Monoclinic C4H5N3O2Te from first principles

This crystal was modelled from C4H5N3O2S (P21/m) by replacing S by Te.

How was it computed?
Structure relaxed by HSE06+D3 in the program VASP. Also run on that structure: r2SCAN+D4 (VASP). Relaxed separately: r2SCAN+D3(BJ) (our DFT code).

Computing times, on virtual CPUs of a shared AMD EPYC server
Method | k-points | One run
HSE06+D3 (VASP) | 3×3×3 | not given
r2SCAN+D3(BJ) (our DFT code) | 3×3×3 | 48 s on 1 CPU
r2SCAN+D4 (VASP) | 3×3×3 | not given
TASK (VASP) | 3×3×3 | not given
N12-SX (VASP) | 2×2×2 | not given
HSE06+BSE (VASP) | 5×5×5 | not given
One run is the wall time to compute the 30-atom cell from scratch, at fixed geometry with those k-points, plus any analysis of its bands, orbitals and charges, which differs between methods. Semilocal runs correct the energies, forces and stresses of HSE06+D3 (VASP) for a coarse k-mesh, and a single run's time leaves them out. The time of a method with +BSE in its name includes its semilocal bands and screening, but not the run whose gap it borrows.

Spin-orbit coupling is left out of the properties listed below, though the crystal holds Te. The formation energy's elemental references include diamond-cubic C. HSE06+D3 (VASP): In tests on layered crystals, this functional mostly had a layer's own lattice within 1%, but put the layers 2 to 3% too far apart. The HSE06+D3 k-mesh is coarse, which can put its gap about 0.05 eV off.

What does the calculation predict?
Band gap (eV): HSE06+D3 gives 3.07, r2SCAN+D3(BJ) gives 2.32, r2SCAN+D4 gives 2.43
Formation energy (eV/atom): r2SCAN+D3(BJ) gives −0.016
Volume per atom (Å³): HSE06+D3 gives 11.63, r2SCAN+D3(BJ) gives 11.27
Harmonic-mean hole mass (m_e): r2SCAN+D3(BJ) gives 2.91, r2SCAN+D4 gives 3.33

In HSE06+D3 the gap is indirect. The machine-learned potential SevenNet-0+D3(BJ) has no result, as it relaxes the crystal to another structure. Excitons were added by the Bethe-Salpeter equation (HSE06+BSE, in VASP), on r2SCAN bands moved rigidly to the gap of HSE06+D3. In tests, such excitons' binding energies lay 10 to 90% above those of published calculations. The ions are held still. In a polar crystal their screening weakens the real binding, at times severalfold if it is well under 1 eV. HSE06's gap is often 1 to 3 eV too narrow in a wide-gap crystal, and about 1 eV in a thin film, which puts the excitons too low by as much, and an index up to 15% too high. In HSE06+BSE, the lowest direct exciton's binding energy is 1.47 eV and the lowest bright exciton's energy is 2.17 eV. The binding energy counts from the smallest direct gap, and that exciton is dark or weak.

What is known of its stability?
At 0 K, rVV10 in our DFT code finds no imaginary vibration at the zone centre.

Where are the atoms?
The crystal is monoclinic, P21/m (No. 11), with a = 7.159 Å, b = 6.727 Å, c = 8.000 Å, β = 115.1°. Its sites are H 2e (0.087, 3/4, 0.501), 2e (0.223, 3/4, 0.247), 2e (0.177, 1/4, 0.430), 4f (0.398, 0.118, 0.584); C 2e (0.340, 1/4, 0.883), 2e (0.007, 1/4, 0.647), 2e (0.063, 3/4, 0.222), 2e (0.304, 1/4, 0.566); N 2e (0.218, 1/4, 0.701), 2e (0.456, 3/4, 0.063), 2e (0.655, 1/4, 0.117); O 2e (0.574, 1/4, 0.229), 2e (0.846, 1/4, 0.174); Te 2e (0.174, 1/4, 0.038).